Trigonal ScNbN2 from first principles

The starting structure is a calculated one from the Alexandria database (agm005121732).

Method
r2SCAN: meta-GGA DFT (our DFT code), gave the structure
HSE06: hybrid DFT (our DFT code), relaxed for itself
PBEsol: plane-wave DFT (our DFT code), relaxed for itself
HSEsol+SOC: hybrid DFT (our DFT code), at the r2SCAN geometry

Computing times, on virtual CPUs of a shared AMD EPYC server
Method | k-points | One run
r2SCAN (our DFT code) | 14×14×14 | 61 s on 1 CPU
r2SCAN (VASP) | 14×14×14 | not given
PBEsol (our DFT code) | 14×14×14 | 40 s on 1 CPU
TPSS (VASP) | 14×14×14 | not given
HSEsol+SOC (our DFT code) | 8×8×8 | 1.7 min on 6 CPUs
HSE06 (our DFT code) | 13×13×13 | 52 s on 8 CPUs
RPA@r2SCAN (VASP) | n/a | not given
PBEsol+DMFT (w2dynamics) | 14×14×14 | not given
One run is the wall time to compute the 4-atom cell from scratch, at fixed geometry with those k-points, plus any analysis of its bands, orbitals and charges, which differs between methods. The RPA's time for a cell covers about twenty starts of its program, on the primitive cell and several k-meshes, which count as one run. DMFT's k-points and times are for primitive cells, which can have fewer atoms, and one run covers its bands and all the iterations of its loop.

HSEsol is HSE06's screened hybrid on PBEsol in place of PBE.

Structure
{"space_group": "R3m (No. 160, hexagonal axes)", "abc_angstrom": [3.058, 3.058, 16.245], "angles": [90, 90, 120], "sites": [["N", "3a", 0, 0, 0.4229], ["N", "3a", 0, 0, 0.5897], ["Sc", "3a", 0, 0, 0.0002], ["Nb", "3a", 0, 0, 0.1742]]}

Sc has 6 N at 2.17 to 2.29 Å; Nb has 6 N at 2.21 to 2.24 Å.

Properties
Property | r2SCAN | HSE06 | PBEsol | HSEsol+SOC
Band gap (eV) | 0.23 | 0.55 | 0.00 | 0.54
Formation energy (eV/atom) | −1.776 | −1.699 | −1.734 | n/a
Volume per atom (Å³) | 10.96 | 10.81 | 10.75 | n/a
Harmonic-mean electron mass (m_e) | n/a | 0.625 | n/a | n/a
Harmonic-mean hole mass (m_e) | n/a | 0.11 | n/a | n/a

Dynamical mean-field theory (PBEsol+DMFT in w2dynamics; U = 3.1 eV and J = 0.48 eV on Nb d; a static U of 6 eV on N p) describes the paramagnet at 600 K. Such results depend on U and J, and a gap is typically 0.6 eV off. The paramagnet is an insulator, whose gap is set by a wide band with few states. It has a gap of about 0.3 eV and no large unscreened d moment.

Stability
At 0 K, the machine-learned potential PET-MAD-S 1.6 finds no imaginary vibration in a supercell of 16 atoms. The RPA's numerical error is about 5 meV per atom in a crystal with a clear gap and 15 in one without, or at times three times that, so it doesn't resolve smaller differences. In RPA@r2SCAN (VASP), at the r2SCAN geometry, this crystal's formation energy from the elements is −1.654 eV/atom.